Relaxed structures: Au2SnSb

The Sn and Sb atoms of Au2SnSb were arranged in different patterns on the sites that they share. All patterns used one cell of 16 atoms with 8 of these sites, and the atoms and the lattice relaxed.

Au2SnSb (R-3m), relaxed in r2SCAN (VASP):
{"group": "R-3m", "cell": {"a": 4.073, "c": 19.301}, "sites": [["Au", "6c", 0, 0, 0.2496], ["Sb", "3b", 0, 0, 0.5], ["Sn", "3a", 0, 0, 0]]}

Au2SnSb (R-3m), relaxed in PBEsol (VASP):
{"group": "R-3m", "cell": {"a": 4.054, "c": 19.012}, "sites": [["Au", "6c", 0, 0, 0.2497], ["Sb", "3b", 0, 0, 0.5], ["Sn", "3a", 0, 0, 0]]}

Au2SnSb (P4/mmm), relaxed in PBEsol (VASP):
{"group": "P4/mmm", "cell": {"a": 3.995, "c": 5.662}, "sites": [["Au", "1b", 0, 0, 0.5], ["Au", "1c", 0.5, 0.5, 0], ["Sb", "1d", 0.5, 0.5, 0.5], ["Sn", "1a", 0, 0, 0]]}

Au2SnSb (Imma), unstable to distortion according to a learned potential, relaxed in PBEsol (VASP):
{"group": "Imma", "cell": {"a": 7.834, "b": 11.304, "c": 8.149}, "sites": [["Au", "4e", 0, 0.25, 0.0006], ["Au", "4e", 0, 0.25, 0.5], ["Au", "8g", 0.25, 0.0002, 0.25], ["Sb", "4a", 0, 0, 0], ["Sb", "4c", 0.25, 0.25, 0.25], ["Sn", "4b", 0, 0, 0.5], ["Sn", "4d", 0.25, 0.25, 0.75]]}

Au2SnSb (Fd-3m), unstable to distortion according to a learned potential, relaxed in PBEsol (VASP):
{"group": "Fd-3m", "origin": 2, "cell": {"a": 11.299}, "sites": [["Au", "32e", 0.0003, 0.0003, 0.7497], ["Sb", "16d", 0, 0, 0.5], ["Sn", "16c", 0, 0, 0]]}
